Relaxed structures: Zr3Tl

In Zr3Tl, one Tl atom in 8 was replaced by Ga, Au or Bi. All runs used one cell of 32 atoms, in which the atoms and the lattice relaxed.

Zr3Tl (Pm-3n), relaxed in rSCAN (VASP):
{"group": "Pm-3n", "cell": {"a": 5.645}, "sites": [["Tl", "2a", 0, 0, 0], ["Zr", "6d", 0, 0.25, 0.5]]}

Ga substituting for Tl in Zr3Tl (Pm-3n), 1 in 8, relaxed in PBEsol (VASP):
{"group": "Im-3", "cell": {"a": 11.134}, "sites": [["Ga", "2a", 0, 0, 0], ["Tl", "6b", 0, 0, 0.5], ["Tl", "8c", 0.25, 0.25, 0.25], ["Zr", "24g", 0, 0.2451, 0.124], ["Zr", "24g", 0, 0.2506, 0.3749]]}

Au substituting for Tl in Zr3Tl (Pm-3n), 1 in 8, relaxed in PBEsol (VASP):
{"group": "Im-3", "cell": {"a": 11.132}, "sites": [["Au", "2a", 0, 0, 0], ["Tl", "6b", 0, 0, 0.5], ["Tl", "8c", 0.25, 0.25, 0.25], ["Zr", "24g", 0, 0.2452, 0.1237], ["Zr", "24g", 0, 0.25, 0.3748]]}

Bi substituting for Tl in Zr3Tl (Pm-3n), 1 in 8, relaxed in PBEsol (VASP):
{"group": "Im-3", "cell": {"a": 11.181}, "sites": [["Bi", "2a", 0, 0, 0], ["Tl", "6b", 0, 0, 0.5], ["Tl", "8c", 0.25, 0.25, 0.25], ["Zr", "24g", 0, 0.2501, 0.1263], ["Zr", "24g", 0, 0.2506, 0.3755]]}

Bi substituting for Tl in Zr3Tl (Pm-3n), 1 in 8, relaxed in rSCAN (VASP):
{"group": "Im-3", "cell": {"a": 11.302}, "sites": [["Bi", "2a", 0, 0, 0], ["Tl", "6b", 0, 0, 0.5], ["Tl", "8c", 0.25, 0.25, 0.25], ["Zr", "24g", 0, 0.2496, 0.1265], ["Zr", "24g", 0, 0.2507, 0.3757]]}
